Relaxed structures: LiTlGe

The amount of Sn in LiTlGe was varied, by putting it in place of one Tl atom in cells of 24 and 12 atoms. In each cell the atoms and the lattice relaxed.

Sn substituting for Tl in LiTlGe (P63mc), 12.5% Sn, relaxed in PBEsol (GPAW):
24
Lattice="-4.508 0 -7.3846 4.508 0 -7.3846 -4.508 -7.8065 0" pbc="T T T"
Li -2.254 -3.862 -12.8
Li -0.022 -0.04 -12.732
Ge -4.512 -5.217 -11.628
Ge -2.254 -1.302 -11.633
Sn -2.254 -6.489 -10.774
Tl -0.026 -2.606 -10.695
Li -2.254 -3.836 -8.965
Li -0.052 -0.039 -9.007
Ge -2.254 -6.5 -8.034
Ge -6.762 -6.489 -7.919
Ge -4.508 -2.605 -7.895
Ge 0 -2.605 -7.895
Tl 2.254 -1.281 -7.052
Tl -4.5 -5.224 -7.041
Tl -0.008 -5.224 -7.041
Tl -2.254 -1.273 -6.996
Li -2.254 -3.866 -5.421
Li 0.022 -0.04 -5.347
Ge -4.504 -5.217 -4.243
Ge -2.254 -1.288 -4.192
Tl -2.254 -6.527 -3.312
Tl 0.026 -2.606 -3.31
Li -2.254 -3.892 -1.676
Li 0.052 -0.039 -1.623

Sn substituting for Tl in LiTlGe (P63mc), 25% Sn, relaxed in PBEsol (GPAW):
12
Lattice="4.5522 0 0 -2.2761 3.9423 0 0 0 14.4777" pbc="T T T"
Tl 0 2.628 0.356
Li 0 0 1.825
Ge 0 2.628 3.173
Sn 2.276 1.314 3.939
Li 0 0 5.691
Ge 2.276 1.314 6.682
Tl 0 2.628 7.551
Li 0 0 9.253
Ge 0 2.628 10.345
Tl 2.276 1.314 11.212
Li 0 0 12.825
Ge 2.276 1.314 14.013
